Relaxed structures: SrMn2As2

Films of SrMn2As2 with (11-20) faces were cut to different thicknesses. Each has the bulk's composition, and bare surfaces. Indices refer to the conventional cell of the ordered crystal (P-3m1). The in-plane lattice was held at the bulk's, and all atoms relaxed.

The (11-20) surface of SrMn2As2 (P-3m1), 4.0 Å film, spin-polarized, not the ground state, relaxed in PBEsol (GPAW):
10
Lattice="7.2683 0 0 0 6.8353 0 0 0 14.9766" pbc="T T F"
As 5.257 1.163 6.376
Sr 0 3.418 6.397
As 2.011 5.673 6.376
Mn 2.853 0.99 6.77
Mn 4.415 5.846 6.77
Mn 4.415 2.428 8.207
Mn 2.853 4.407 8.207
Sr 0 0 8.579
As 2.011 2.255 8.601
As 5.257 4.58 8.601

The (11-20) surface of SrMn2As2 (P-3m1), 5.9 Å film, spin-polarized, not the ground state, relaxed in PBEsol (GPAW):
15
Lattice="7.2683 0 0 0 6.8353 0 0 0 16.9532" pbc="T T F"
Sr 0 3.418 6.242
As 5.105 1.262 6.395
As 2.163 5.573 6.395
Mn 2.823 0.892 7.089
Mn 4.446 5.943 7.089
Sr 0 0 8.477
Mn 4.398 2.197 8.477
As 1.833 2.53 8.477
As 5.436 4.305 8.477
Mn 2.871 4.638 8.477
Mn 2.823 0.892 9.864
Mn 4.446 5.943 9.864
As 5.105 1.262 10.558
As 2.163 5.573 10.558
Sr 0 3.418 10.712

The (11-20) surface of SrMn2As2 (P-3m1), 7.9 Å film, spin-polarized, not the ground state, relaxed in PBEsol (GPAW):
20
Lattice="7.2683 0 0 0 6.8353 0 0 0 18.9298" pbc="T T F"
Sr 0 3.418 6.301
As 5.179 1.253 6.406
As 2.089 5.582 6.406
Mn 2.851 0.94 6.849
Mn 4.417 5.895 6.849
Sr 0 0 8.385
Mn 4.412 2.184 8.527
As 2.005 2.425 8.474
As 5.263 4.41 8.474
Mn 2.856 4.652 8.527
Mn 2.856 1.234 10.403
Mn 4.412 5.601 10.403
As 5.263 0.993 10.456
Sr 0 3.418 10.545
As 2.005 5.843 10.456
Mn 4.417 2.477 12.081
Mn 2.851 4.358 12.081
As 2.089 2.165 12.524
As 5.179 4.671 12.524
Sr 0 0 12.629
